Relaxed structures: SrPt2

One point defect at a time was put into SrPt2: Sr vacancy; Pt vacancy. The perfect cell has 24 atoms. Its lattice was held, and the atoms relaxed.

A neutral Sr vacancy in SrPt2 (Fd-3m), 24-atom cell, relaxed in PBEsol (GPAW):
{"group": "P-43m", "cell": {"a": 7.764}, "sites": [["Pt", "4e", 0.3767, 0.3767, 0.6233], ["Pt", "12i", 0.1284, 0.1284, 0.6209], ["Sr", "3c", 0, 0.5, 0.5], ["Sr", "4e", 0.2267, 0.2267, 0.2267]]}

A neutral Pt vacancy in SrPt2 (Fd-3m), 24-atom cell, relaxed in r2SCAN (VASP):
{"group": "R-3m", "cell": {"a": 11.07, "c": 13.558}, "sites": [["Pt", "9d", 0, 0.5, 0.5], ["Pt", "18f", 0, 0.2531, 0], ["Pt", "18h", 0.0814, 0.1629, 0.6715], ["Sr", "6c", 0, 0, 0.1222], ["Sr", "18h", 0.0047, 0.5023, 0.1254]]}

A neutral Pt vacancy in SrPt2 (Fd-3m), 24-atom cell, relaxed in PBEsol (GPAW):
{"group": "R-3m", "cell": {"a": 10.98, "c": 13.448}, "sites": [["Pt", "9d", 0, 0.5, 0.5], ["Pt", "18f", 0, 0.2529, 0], ["Pt", "18h", 0.0815, 0.163, 0.6717], ["Sr", "6c", 0, 0, 0.1222], ["Sr", "18h", 0.0047, 0.5024, 0.1254]]}

A neutral Pt vacancy in SrPt2 (Fd-3m), 24-atom cell, relaxed in LDA (VASP):
{"group": "R-3m", "cell": {"a": 10.896, "c": 13.345}, "sites": [["Pt", "9d", 0, 0.5, 0.5], ["Pt", "18f", 0, 0.2528, 0], ["Pt", "18h", 0.0815, 0.1629, 0.6716], ["Sr", "6c", 0, 0, 0.122], ["Sr", "18h", 0.0051, 0.5026, 0.1254]]}
